Relaxed structures: PbTe

One point defect at a time was put into PbTe: Pb interstitial; O interstitial. The perfect cell has 32 atoms. Its lattice was held, and the atoms relaxed.

A neutral Pb interstitial in PbTe (Fm-3m), 32-atom cell, spin-polarized, relaxed in PBE (VASP):
{"group": "I-43m", "cell": {"a": 13.133}, "sites": [["Pb", "2a", 0, 0, 0], ["Pb", "8c", 0.1416, 0.1416, 0.1416], ["Pb", "24g", 0.1246, 0.3741, 0.3741], ["Te", "8c", 0.1382, 0.1382, 0.8618], ["Te", "24g", 0.1236, 0.1236, 0.375]]}

A neutral O interstitial in PbTe (Fm-3m), 32-atom cell, relaxed in PBE (VASP):
{"group": "R3m", "cell": {"a": 18.573, "c": 11.373}, "sites": [["O", "3a", 0, 0, 0.1178], ["Pb", "3a", 0, 0, 0.5094], ["Pb", "9b", 0.0019, 0.5009, 0.5108], ["Pb", "9b", 0.0763, 0.1526, 0.1757], ["Pb", "9b", 0.1841, 0.092, 0.8328], ["Pb", "18c", 0.0033, 0.2522, 0.5081], ["Te", "3a", 0, 0, 0.9397], ["Te", "9b", 0.0091, 0.5045, 0.9919], ["Te", "9b", 0.0832, 0.1665, 0.6675], ["Te", "9b", 0.1697, 0.0849, 0.3397], ["Te", "18c", 0.0844, 0.4167, 0.6688]]}
